Relaxed structures: MgSiN2

The amount of Re in MgSiN2 was varied, by putting it in place of one Mg atom in cells of 32 and 16 atoms. In each cell the atoms and the lattice relaxed.

MgSiN2 (Pna21), relaxed in r2SCAN+D3(BJ)-ATM:
{"group": "Pna2_1", "cell": {"a": 5.258, "b": 6.44, "c": 4.971}, "sites": [["Mg", "4a", 0.0843, 0.1228, 0.0005], ["N", "4a", 0.0486, 0.5955, 0.3604], ["N", "4a", 0.109, 0.1555, 0.4232], ["Si", "4a", 0.0703, 0.6255, 0.0129]]}

MgSiN2 (Pna21), relaxed in r2SCAN0:
{"group": "Pna2_1", "cell": {"a": 5.246, "b": 6.423, "c": 4.956}, "sites": [["Mg", "4a", 0.0845, 0.1228, 0.0003], ["N", "4a", 0.0484, 0.5952, 0.3601], ["N", "4a", 0.1094, 0.1558, 0.4238], ["Si", "4a", 0.0701, 0.6255, 0.0129]]}

Re substituting for Mg in MgSiN2 (Pna21), 12.5% Re, spin-polarized, relaxed in HSE06:
32
Lattice="-5.24 0.0195 -4.941 5.2518 -0.0085 -4.9537 0.0109 -6.5428 4.9546" pbc="T T T"
Mg -0.388 -0.771 -7.505
N -0.277 -3.764 -5.641
N 2.062 -2.241 -5.309
N -0.547 -0.985 -5.313
Re 0.407 -5.635 -5.234
Si -2.236 -0.84 -4.851
Si 3 -0.828 -4.885
Si 0.384 -2.384 -4.844
N -4.965 -2.647 -3.157
N 2.871 -0.622 -3.166
N 0.253 -2.635 -3.134
N -2.359 -0.62 -3.135
N 0.588 -5.509 -2.907
N 3.2 -4.295 -2.861
N -2.048 -4.28 -2.815
Mg 2.203 -2.469 -2.473
Si -2.939 -5.717 -2.388
Si 2.268 -5.724 -2.432
Si -0.338 -4.104 -2.424
Mg -3.043 -2.455 -2.444
Mg -0.434 -0.809 -2.412
N -2.808 -5.958 -0.672
N 2.389 -5.926 -0.683
N -0.224 -3.936 -0.68
N 2.074 -2.273 -0.372
N -0.582 -1.114 -0.367
Mg 0.442 -5.747 0.047
Mg -2.207 -4.075 0.006
Mg 3.039 -4.084 0.03
Si 0.385 -2.49 0.062
N 0.576 -5.515 2.237
Si -0.387 -4.061 2.54

Re substituting for Mg in MgSiN2 (Pna21), 12.5% Re, spin-polarized, relaxed in PBEsol:
32
Lattice="-5.2469 0.0217 -4.9515 5.2585 -0.0089 -4.9639 0.0127 -6.5605 4.9661" pbc="T T T"
Mg -0.382 -0.769 -7.529
N -0.267 -3.781 -5.644
Re 0.416 -5.634 -5.257
N 2.076 -2.244 -5.321
N -0.545 -0.986 -5.336
Si -2.236 -0.852 -4.857
Si 3.01 -0.82 -4.895
Si 0.393 -2.384 -4.85
N -4.97 -2.651 -3.158
N 2.876 -0.625 -3.168
N 0.253 -2.633 -3.135
N -2.36 -0.626 -3.137
N 0.587 -5.52 -2.949
N 3.2 -4.305 -2.87
N -2.056 -4.287 -2.815
Mg 2.212 -2.476 -2.476
Si -2.944 -5.732 -2.391
Si 2.268 -5.739 -2.441
Si -0.338 -4.114 -2.435
Mg -3.044 -2.462 -2.445
Mg -0.433 -0.806 -2.406
N -2.825 -5.984 -0.666
N 2.376 -5.94 -0.686
N -0.229 -3.948 -0.681
N 2.084 -2.291 -0.373
N -0.564 -1.093 -0.357
Mg -2.221 -4.085 0.007
Mg 3.045 -4.109 0.036
Mg 0.433 -5.761 0.059
Si 0.389 -2.497 0.064
N 0.574 -5.534 2.243
Si -0.39 -4.076 2.547

Re substituting for Mg in MgSiN2 (Pna21), 12.5% Re, spin-polarized, relaxed in r2SCAN:
32
Lattice="-5.2484 0.0209 -4.9493 5.2596 -0.0095 -4.9613 0.0128 -6.5485 4.9627" pbc="T T T"
Mg -0.392 -0.773 -7.514
N -0.284 -3.762 -5.651
N 2.066 -2.245 -5.319
N -0.545 -0.987 -5.323
Re 0.417 -5.63 -5.227
Si 0.387 -2.386 -4.851
Si -2.235 -0.844 -4.859
Si 3.005 -0.83 -4.893
N -4.973 -2.646 -3.161
N 2.876 -0.624 -3.172
N 0.255 -2.636 -3.139
N -2.36 -0.62 -3.141
N 0.589 -5.513 -2.906
N 3.205 -4.301 -2.865
N -2.05 -4.282 -2.823
Mg -3.047 -2.457 -2.45
Mg 2.207 -2.472 -2.477
Si -2.942 -5.722 -2.394
Si 2.273 -5.731 -2.432
Si -0.34 -4.104 -2.425
Mg -0.433 -0.805 -2.413
N -2.799 -5.967 -0.678
N 2.387 -5.934 -0.683
N -0.228 -3.938 -0.68
N 2.077 -2.276 -0.372
N -0.583 -1.114 -0.37
Mg 0.441 -5.75 0.046
Mg -2.215 -4.082 0.006
Mg 3.044 -4.092 0.027
Si 0.385 -2.493 0.063
N 0.58 -5.518 2.233
Si -0.387 -4.064 2.544

Re substituting for Mg in MgSiN2 (Pna21), 12.5% Re, spin-polarized, relaxed in r2SCAN+D3(BJ)-ATM:
32
Lattice="-5.2331 0.0212 -4.9342 5.2448 -0.0094 -4.9467 0.0127 -6.537 4.9482" pbc="T T T"
Mg -0.389 -0.772 -7.49
N -0.286 -3.754 -5.632
N 2.063 -2.242 -5.304
N -0.541 -0.983 -5.309
Re 0.413 -5.621 -5.21
Si 2.997 -0.829 -4.878
Si 0.387 -2.381 -4.837
Si -2.227 -0.842 -4.844
N 2.869 -0.625 -3.16
N -4.957 -2.64 -3.149
N 0.255 -2.63 -3.127
N -2.353 -0.62 -3.13
N 0.585 -5.504 -2.898
N 3.193 -4.292 -2.859
N -2.046 -4.273 -2.815
Mg 2.203 -2.468 -2.471
Si -2.934 -5.711 -2.386
Si 2.266 -5.72 -2.425
Si -0.34 -4.097 -2.417
Mg -3.036 -2.452 -2.443
Mg -0.428 -0.804 -2.408
N -2.791 -5.954 -0.673
N 2.38 -5.922 -0.679
N -0.227 -3.932 -0.675
N 2.073 -2.273 -0.373
N -0.579 -1.112 -0.37
Mg 0.439 -5.74 0.048
Mg -2.21 -4.074 0.004
Mg 3.032 -4.083 0.027
Si 0.386 -2.489 0.063
N 0.576 -5.509 2.223
Si -0.388 -4.057 2.536

Re substituting for Mg in MgSiN2 (Pna21), 12.5% Re, spin-polarized, relaxed in r2SCAN0:
32
Lattice="-5.2237 0.0189 -4.9199 5.2341 -0.0084 -4.931 0.0112 -6.5211 4.9323" pbc="T T T"
Mg -0.391 -0.771 -7.465
N -0.288 -3.746 -5.618
N 2.052 -2.237 -5.286
N -0.543 -0.983 -5.285
Re 0.406 -5.622 -5.191
Si 2.987 -0.83 -4.865
Si 0.381 -2.38 -4.825
Si -2.226 -0.834 -4.832
N 2.862 -0.62 -3.152
N -4.951 -2.637 -3.144
N 0.253 -2.63 -3.121
N -2.351 -0.617 -3.122
N 0.585 -5.491 -2.882
N -2.04 -4.266 -2.808
N 3.188 -4.283 -2.846
Mg 2.196 -2.461 -2.466
Si -2.928 -5.698 -2.378
Si 2.261 -5.706 -2.417
Si -0.339 -4.089 -2.409
Mg -3.033 -2.447 -2.439
Mg -0.431 -0.808 -2.408
N -2.781 -5.933 -0.672
N 2.38 -5.909 -0.677
N -0.222 -3.921 -0.675
N 2.064 -2.258 -0.371
N -0.587 -1.117 -0.373
Mg 0.441 -5.727 0.044
Mg -2.197 -4.063 0.003
Mg 3.026 -4.067 0.022
Si 0.383 -2.48 0.06
N 0.574 -5.495 2.229
Si -0.386 -4.045 2.529

Re substituting for Mg in MgSiN2 (Pna21), 25% Re, spin-polarized, relaxed in HSE06:
16
Lattice="0.002 -0.0084 4.9211 5.2125 -0.0318 0.0022 -0.0376 6.6413 -0.011" pbc="T T T"
Mg 2.936 2.464 0.021
Si 0.353 4.168 0.081
Si 2.952 5.75 0.076
N 0.234 3.95 1.788
N 2.823 5.986 1.785
N 3.141 2.26 2.099
N 0.556 1.051 2.255
Mg 4.788 5.804 2.425
Si 2.274 0.801 2.508
Si 4.826 2.478 2.494
Mg 2.175 4.119 2.468
N 2.414 0.544 4.237
N 4.916 2.727 4.229
N 4.625 5.498 4.533
N 2.035 4.324 4.555
Re 0.366 0.884 4.669

Re substituting for Mg in MgSiN2 (Pna21), 25% Re, spin-polarized, relaxed in PBEsol:
16
Lattice="-0.001 -0.007 4.9367 5.2228 -0.0358 -0.001 -0.0428 6.635 -0.0092" pbc="T T T"
Mg 2.944 2.437 0.024
Si 0.374 4.17 0.093
Si 2.966 5.751 0.082
N 0.23 3.95 1.806
N 2.826 5.97 1.798
N 3.134 2.256 2.111
N 0.55 1.041 2.175
Mg 4.791 5.799 2.437
Si 2.264 0.793 2.509
Si 4.825 2.457 2.496
Mg 2.179 4.106 2.484
N 2.368 0.528 4.246
N 4.921 2.729 4.241
N 2.056 4.312 4.575
N 4.661 5.531 4.565
Re 0.343 0.906 4.7

Re substituting for Mg in MgSiN2 (Pna21), 25% Re, spin-polarized, relaxed in r2SCAN:
16
Lattice="0.0037 -0.0086 4.9308 5.2184 -0.0339 0.004 -0.0403 6.6478 -0.0113" pbc="T T T"
Mg 2.932 2.456 0.02
Si 0.353 4.17 0.081
Si 2.957 5.75 0.076
N 0.233 3.958 1.792
N 2.825 5.99 1.786
N 3.146 2.259 2.103
N 0.56 1.059 2.252
Mg 4.793 5.812 2.434
Si 2.277 0.799 2.512
Si 4.83 2.482 2.501
Mg 2.178 4.121 2.472
N 2.417 0.532 4.241
N 4.912 2.733 4.238
N 4.634 5.502 4.54
N 2.039 4.324 4.563
Re 0.37 0.894 4.706

Re substituting for Mg in MgSiN2 (Pna21), 25% Re, spin-polarized, relaxed in r2SCAN+D3(BJ)-ATM:
16
Lattice="0.0046 -0.0083 4.9124 5.2035 -0.0338 0.0049 -0.0402 6.6389 -0.0109" pbc="T T T"
Mg 2.921 2.454 0.017
Si 0.353 4.164 0.08
Si 2.95 5.742 0.076
N 0.233 3.954 1.788
N 2.818 5.98 1.784
N 3.134 2.257 2.095
N 0.556 1.057 2.238
Mg 4.783 5.804 2.423
Si 2.27 0.798 2.503
Si 4.815 2.478 2.492
Mg 2.175 4.114 2.46
N 2.41 0.534 4.23
N 4.896 2.729 4.226
N 2.037 4.317 4.545
N 4.625 5.497 4.522
Re 0.367 0.892 4.7

Re substituting for Mg in MgSiN2 (Pna21), 25% Re, spin-polarized, relaxed in r2SCAN0:
16
Lattice="0.0014 -0.0067 4.8992 5.1926 -0.0292 0.0015 -0.0342 6.6264 -0.0087" pbc="T T T"
Mg 2.928 2.464 0.014
Si 0.351 4.157 0.078
Si 2.942 5.738 0.075
N 0.234 3.939 1.78
N 2.814 5.976 1.778
N 3.13 2.254 2.087
N 0.553 1.051 2.243
Mg 4.774 5.791 2.414
Si 2.266 0.801 2.5
Si 4.807 2.477 2.488
Mg 2.171 4.112 2.452
N 2.419 0.551 4.221
N 4.893 2.731 4.212
N 2.026 4.321 4.535
N 4.606 5.483 4.511
Re 0.363 0.878 4.672
